Crystal record: HfTiRuNi (P4mm)

HfTiRuNi was derived from HfTiRuCo (P4mm) by replacing Co by Ni.

How was it computed?
VASP relaxed the cell in r2SCAN, with PBE PAW potentials (Ti_sv, Ni, Ru_pv, Hf_pv), a 450 eV cutoff, Gaussian smearing of 0.1 eV. That geometry also served for the hybrid HSE06 (VASP) and RPA@r2SCAN (VASP). A copy was also relaxed with PBEsol (VASP).

Computing times, on virtual CPUs of a shared Intel Xeon server
Method | k-points | One run
r2SCAN (VASP) | 11×11×6 | not given
r2SCAN (GPAW) | 11×11×6 | 2.4 min on 6 CPUs
PBEsol (VASP) | 11×11×6 | not given
LAK (VASP) | 11×11×6 | not given
TM (VASP) | 11×11×6 | not given
HSE06 (VASP) | 10×10×6 | not given
RPA@r2SCAN (VASP) | n/a | not given
One run is the wall time to compute the 4-atom cell from scratch, at fixed geometry with those k-points, plus any analysis of its bands, orbitals and charges, which differs between methods. HSE06 (VASP) takes its exact exchange from every second k-point along each axis. The RPA's time for a cell covers about twenty starts of its program, on the primitive cell and several k-meshes, which count as one run.

The properties listed below are for a state with no moment on Ni. The RPA's numerical error is about 5 meV per atom in a crystal with a clear gap and 15 in one without, or at times three times that, so it doesn't resolve smaller differences. Its formation energies count from magnetic elements whose own energies can be 0.1 to 0.2 eV per atom off. The Fermi velocity is from interpolated bands, which at times puts it 10 to 20% too low. HSE06 tends to make a metal's bands too wide and its moments too large, so a GGA is often nearer to measurement. The density of states is a broadened average over interpolated bands, and can be 20% or more from the value at the Fermi level itself.

Where are the atoms?
The crystal is tetragonal (P4mm). Its primitive cell in extended XYZ format, in Å:
4
Lattice="3.1283 0 0 0 3.1283 0 0 0 6.171" pbc="T T T"
Ti 0 0 3.011
Ni 1.564 1.564 1.586
Ru 1.564 1.564 4.497
Hf 0 0 6.159

What does the calculation predict?
Property | r2SCAN | HSE06 | PBEsol | RPA@r2SCAN
Formation energy (eV/atom) | −0.586 | n/a | −0.550 | −0.528
Volume per atom (Å³) | 15.10 | n/a | 14.79 | n/a
Density of states at E_F (states/eV per atom) | 0.79 | 0.50 | 0.83 | n/a
Mean Fermi velocity (10⁵ m/s) | 3.4 | 5.5 | 3.3 | n/a

It has no band gap in r2SCAN, and the states at the Fermi level are mainly Ni d and Ti d. It has none in HSE06 either.

What is known of its stability?
At 0 K, the machine-learned potential PET-OMat-S finds it unstable, with imaginary vibration in a supercell of 16 atoms (down to 60i cm⁻¹).